Relaxed structures from a DFT study of S on N's site in Si2ON2 (Cmc21)

They can include metastable forms and reference structures, such as a clean host or a free molecule. Learned potentials proposed many of the starting structures, and made any amorphous part.

A periodic cell (N31O16SSi32, charge -5), relaxed in DD-RSH-CAM:
80
Lattice="8.8846 -5.5009 0 -8.8846 -5.5009 0 0 -5.5009 -9.712" pbc="T T T"
Si -2.918 -12.962 -9.673
Si 2.932 -12.968 -9.669
Si -1.576 -10.203 -9.666
Si 1.612 -10.195 -9.669
Si 7.443 -10.143 -9.672
Si -2.802 -7.406 -9.685
Si 2.763 -7.381 -9.672
O 4.519 -12.577 -9.552
Si -7.399 -10.109 -9.61
O -4.487 -12.657 -9.494
O 0.006 -9.975 -9.483
N -6.23 -8.957 -9.002
N 1.758 -6.23 -9.033
N -2.493 -14.451 -8.937
N -2.001 -11.7 -8.907
N 2.032 -11.677 -8.92
N 6.988 -11.667 -8.932
N -2.443 -8.927 -8.915
N 2.465 -8.923 -8.919
S 0.232 -15.075 -7.745
Si -1.535 -11.837 -7.251
Si 6.06 -9.133 -7.254
Si -1.47 -6.36 -7.257
Si 1.664 -11.818 -7.243
Si -6.147 -9.411 -7.153
Si -2.899 -9.081 -7.242
Si 2.877 -9.003 -7.248
O 0.044 -11.956 -7.063
O 4.469 -9.329 -7.098
O -0.006 -6.93 -7.093
Si 1.538 -6.053 -7.139
O -4.422 -9.362 -7.009
N -2.387 -13.127 -6.487
N 2.56 -13.003 -6.52
N -1.978 -10.351 -6.488
N 2.008 -10.281 -6.495
N -2.47 -7.595 -6.492
N 2.538 -7.547 -6.494
N -2.113 -4.95 -6.403
Si 1.543 -4.723 -5.178
Si -6.05 -7.48 -4.859
Si 2.882 -7.396 -4.851
Si -1.554 -10.197 -4.836
Si 1.626 -10.165 -4.832
Si -2.892 -7.461 -4.841
Si 6.057 -7.472 -4.832
Si -1.558 -4.745 -4.8
O 0.021 -9.919 -4.641
O -4.446 -7.206 -4.584
O 4.499 -7.205 -4.632
O -0.033 -4.477 -4.482
N -1.953 -11.699 -4.074
N 2.021 -11.647 -4.071
N -2.454 -8.956 -4.056
N 6.443 -8.956 -4.053
N 2.487 -8.904 -4.052
N -6.511 -8.879 -4.029
N -2.008 -6.229 -4.025
N 2.116 -6.132 -4.03
Si -2.904 -9.109 -2.392
Si 2.886 -9.05 -2.377
Si -1.547 -6.362 -2.39
Si -7.25 -6.267 -2.394
Si 1.642 -6.284 -2.435
Si 7.33 -6.301 -2.396
Si -2.818 -3.577 -2.395
Si 2.804 -3.532 -2.439
O 0.028 -12.014 -2.268
O -4.484 -9.288 -2.222
O 4.493 -9.256 -2.212
O 0.036 -6.58 -2.219
N -2.145 -10.406 -1.614
N 2.127 -10.342 -1.63
N -6.439 -7.57 -1.631
N -2.45 -7.612 -1.617
N 6.536 -7.62 -1.624
N 2.499 -7.543 -1.632
N -1.984 -4.869 -1.616
N 1.983 -4.807 -1.613
O -0.005 -9.801 -0.616

A periodic cell (N31O16SSi32, charge -2, atomic moments summing to 0.5 μB), relaxed in r2SCAN:
80
Lattice="8.8846 -5.5009 0 -8.8846 -5.5009 0 0 -5.5009 -9.712" pbc="T T T"
Si -1.59 -10.24 -9.684
Si 1.596 -10.152 -9.682
Si 7.244 -10.201 -9.7
Si -2.887 -7.476 -9.691
O -0.081 -15.291 -9.518
O 4.429 -12.64 -9.457
O -0.016 -9.904 -9.475
N -7.09 -11.685 -9.057
N 2.438 -14.427 -8.977
N 1.944 -11.675 -8.952
N -2.004 -11.744 -8.932
N 6.922 -11.726 -8.946
N -2.523 -8.991 -8.936
N 6.306 -8.973 -8.937
N 2.466 -8.89 -8.874
Si -1.638 -11.903 -7.256
Si 1.537 -11.772 -7.278
Si -2.926 -9.111 -7.265
Si -6.112 -9.037 -7.293
Si -1.542 -6.381 -7.273
Si 1.657 -6.346 -7.305
Si 5.958 -9.171 -7.249
O -0.044 -12.136 -7.077
Si 2.865 -8.884 -7.067
O 0.02 -6.667 -7.058
O 4.418 -9.588 -7.033
O -4.515 -9.219 -7.013
S 3.846 -6.585 -7.05
N -7.134 -10.204 -6.592
N 2.433 -13.028 -6.531
N -2.056 -10.395 -6.509
N 6.941 -10.387 -6.509
N 1.866 -10.289 -6.514
N 6.444 -7.7 -6.456
N -2.465 -7.625 -6.512
Si 2.932 -7.582 -5.101
Si -2.901 -7.47 -4.858
Si -6.064 -7.428 -4.868
Si 1.575 -4.725 -4.899
Si -1.648 -10.244 -4.846
Si 1.511 -10.183 -4.849
Si 6 -7.545 -4.798
Si -1.553 -4.756 -4.84
O -0.086 -9.923 -4.596
O -4.474 -7.12 -4.635
O 0.006 -4.462 -4.529
O 4.453 -7.39 -4.387
N 2.036 -6.236 -4.201
N -2.008 -11.746 -4.078
N 1.894 -11.709 -4.093
N -6.416 -8.952 -4.126
N -2.561 -8.99 -4.1
N 2.38 -8.957 -4.059
N -1.966 -6.256 -4.085
N 6.448 -9.029 -4.046
Si 1.638 -6.353 -2.516
Si -2.902 -9.115 -2.425
Si 2.838 -9.091 -2.446
Si -1.538 -6.392 -2.428
Si 7.248 -6.381 -2.411
Si -7.365 -6.331 -2.424
Si -2.893 -3.664 -2.404
Si 2.817 -3.576 -2.446
O 0.049 -6.665 -2.262
O -0.059 -12.144 -2.18
O 4.412 -9.477 -2.187
O -4.483 -9.349 -2.187
N -2.049 -10.391 -1.652
N 1.892 -10.315 -1.685
N -2.41 -7.654 -1.66
N -6.497 -7.604 -1.68
N 2.517 -7.574 -1.678
N 1.956 -4.846 -1.675
N 6.373 -7.652 -1.646
N -1.969 -4.905 -1.641
Si -2.915 -7.469 -0.019
Si 2.843 -7.423 -0.004
O -4.484 -7.099 -0.049
Si -7.39 -4.664 -0.025
Si 2.798 -1.919 -0.002
